Relaxed structures: MoNbAs3

Biaxial strain was applied to MoNbAs3 in the (100) plane. Positive strain is tensile. Indices refer to the conventional cell of the ordered crystal (C2/m). The atoms and the rest of the lattice relaxed, so that the only stress is the imposed one.

MoNbAs3 (C2/m), relaxed in PBEsol:
{"group": "C2/m", "cell": {"a": 13.689, "b": 3.236, "c": 9.889, "beta": 125.83}, "sites": [["As", "4i", 0.0813, 0.5, 0.3077], ["As", "4i", 0.1033, 0, 0.629], ["As", "4i", 0.129, 0, 0.0399], ["Mo", "4i", 0.1505, 0.5, 0.8647], ["Nb", "4i", 0.2471, 0, 0.3661]]}

MoNbAs3 (C2/m), -0.8% biaxial strain in the (100) plane, relaxed in r2SCAN:
{"group": "C2/m", "cell": {"a": 13.896, "b": 3.277, "c": 9.968, "beta": 126.37}, "sites": [["As", "4i", 0.0847, 0.5, 0.3085], ["As", "4i", 0.1032, 0, 0.6281], ["As", "4i", 0.1335, 0, 0.0387], ["Mo", "4i", 0.1488, 0.5, 0.8624], ["Nb", "4i", 0.2473, 0, 0.3636]]}

MoNbAs3 (C2/m), -0.8% biaxial strain in the (100) plane, relaxed in PBEsol:
{"group": "C2/m", "cell": {"a": 13.638, "b": 3.21, "c": 9.809, "beta": 125.29}, "sites": [["As", "4i", 0.0803, 0.5, 0.3071], ["As", "4i", 0.1028, 0, 0.628], ["As", "4i", 0.1281, 0, 0.0411], ["Mo", "4i", 0.1509, 0.5, 0.8652], ["Nb", "4i", 0.2473, 0, 0.367]]}

MoNbAs3 (C2/m), -1.6% biaxial strain in the (100) plane, relaxed in r2SCAN:
{"group": "C2/m", "cell": {"a": 13.841, "b": 3.25, "c": 9.887, "beta": 125.79}, "sites": [["As", "4i", 0.0835, 0.5, 0.3076], ["As", "4i", 0.1026, 0, 0.6271], ["As", "4i", 0.133, 0, 0.0401], ["Mo", "4i", 0.1492, 0.5, 0.8628], ["Nb", "4i", 0.2473, 0, 0.3649]]}

MoNbAs3 (C2/m), -1.6% biaxial strain in the (100) plane, relaxed in PBEsol:
{"group": "C2/m", "cell": {"a": 13.596, "b": 3.184, "c": 9.73, "beta": 124.79}, "sites": [["As", "4i", 0.0794, 0.5, 0.3066], ["As", "4i", 0.1022, 0, 0.627], ["As", "4i", 0.1274, 0, 0.0423], ["Mo", "4i", 0.1514, 0.5, 0.8656], ["Nb", "4i", 0.2474, 0, 0.3678]]}

MoNbAs3 (C2/m), -2.4% biaxial strain in the (100) plane, relaxed in r2SCAN:
{"group": "C2/m", "cell": {"a": 13.788, "b": 3.224, "c": 9.807, "beta": 125.24}, "sites": [["As", "4i", 0.0824, 0.5, 0.3069], ["As", "4i", 0.1021, 0, 0.6261], ["As", "4i", 0.1323, 0, 0.0414], ["Mo", "4i", 0.1496, 0.5, 0.8632], ["Nb", "4i", 0.2474, 0, 0.366]]}

MoNbAs3 (C2/m), -2.4% biaxial strain in the (100) plane, relaxed in PBEsol:
{"group": "C2/m", "cell": {"a": 13.557, "b": 3.158, "c": 9.651, "beta": 124.29}, "sites": [["As", "4i", 0.0786, 0.5, 0.3063], ["As", "4i", 0.1017, 0, 0.626], ["As", "4i", 0.1265, 0, 0.0433], ["Mo", "4i", 0.1519, 0.5, 0.8661], ["Nb", "4i", 0.2475, 0, 0.3684]]}

MoNbAs3 (C2/m), -2.4% biaxial strain in the (100) plane, other dimensions held, relaxed in r2SCAN:
{"group": "C2/m", "cell": {"a": 13.835, "b": 3.224, "c": 9.808, "beta": 126.33}, "sites": [["As", "4i", 0.0819, 0.5, 0.3064], ["As", "4i", 0.1031, 0, 0.6261], ["As", "4i", 0.1305, 0, 0.0384], ["Mo", "4i", 0.1505, 0.5, 0.8638], ["Nb", "4i", 0.2465, 0, 0.3645]]}

MoNbAs3 (C2/m), -2.4% biaxial strain in the (100) plane, other dimensions held, relaxed in PBEsol:
{"group": "C2/m", "cell": {"a": 13.577, "b": 3.158, "c": 9.65, "beta": 125.17}, "sites": [["As", "4i", 0.0782, 0.5, 0.306], ["As", "4i", 0.1025, 0, 0.6262], ["As", "4i", 0.1247, 0, 0.0408], ["Mo", "4i", 0.1525, 0.5, 0.8668], ["Nb", "4i", 0.2468, 0, 0.3676]]}
